Monoclinic PbZnCd2SSe3 from first principles

PbZnCd2SSe3 was derived from PbCd3SSe3 (Pmm2; itself made from CdSe by substitution) by replacing 33.3% of the Cd by Zn in an ordered pattern.

The geometry is from HSE06 (VASP, 450 eV cutoff) under symmetry constraints. Values from r2SCAN (VASP) and the machine-learned potential PET-OMAD-S follow a separate relaxation.

Computing times, on virtual CPUs of a shared Intel Xeon server
Method | k-points | One run
HSE06 (VASP) | 4×2×3 | not given
r2SCAN (VASP) | 6×3×4 | not given
MS2 (GPAW) | 6×3×4 | 5.5 min on 4 CPUs
SCAN+rVV10 (VASP) | 6×3×4 | not given
DD-r2SCANH (VASP) | 3×2×2 | not given
PET-OMAD-S | n/a | under 1 s on 1 CPU
One run is the wall time to compute the 8-atom cell from scratch, at fixed geometry with those k-points, plus any analysis of its bands, orbitals and charges, which differs between methods. One run of DD-r2SCANH (VASP) leaves out the run for its permittivity. Semilocal runs correct the energies, forces and stresses of HSE06 (VASP) for a coarse k-mesh, and a single run's time leaves them out.

Spin-orbit coupling is left out of the properties listed below, though the crystal holds Pb. The formation energy's elemental references include the S8 molecule. The HSE06 k-mesh is coarse, which can put its gap about 0.05 eV off.

The crystal is monoclinic, Pm (No. 6), with a = 6.296 Å, b = 4.232 Å, c = 8.527 Å, β = 95.9°. Its sites are S 1a (0.261, 0, 0.024); Se 1a (0.195, 0, 0.518), 1b (0.828, 1/2, 0.222), 1b (0.726, 1/2, 0.758); Zn 1a (0.028, 0, 0.231); Cd 1a (0.986, 0, 0.779), 1b (0.496, 1/2, 0.006); Pb 1b (0.480, 1/2, 0.463). Zn has 1 S at 2.41 and 3 Se at 2.46 to 2.56 Å; Pb has 4 Se at 2.82 to 3.15 Å.

Property | HSE06 | r2SCAN | PET-OMAD-S
Band gap (eV) | 2.02 | 1.66 | n/a
Formation energy (eV/atom) | −0.647 | −0.670 | −0.504
Volume per atom (Å³) | 28.25 | 27.81 | 27.06
Bulk modulus (GPa) | n/a | n/a | 39
Harmonic-mean electron mass (m_e) | n/a | 0.421 | n/a
Harmonic-mean hole mass (m_e) | n/a | 1.02 | n/a

In HSE06 the gap is indirect. Local-orbital BLYP in the program SIESTA disagrees on the harmonic-mean electron mass, giving 0.696 m_e.

At 0 K, PBEsol in the program VASP finds almost no stiffness against one strain.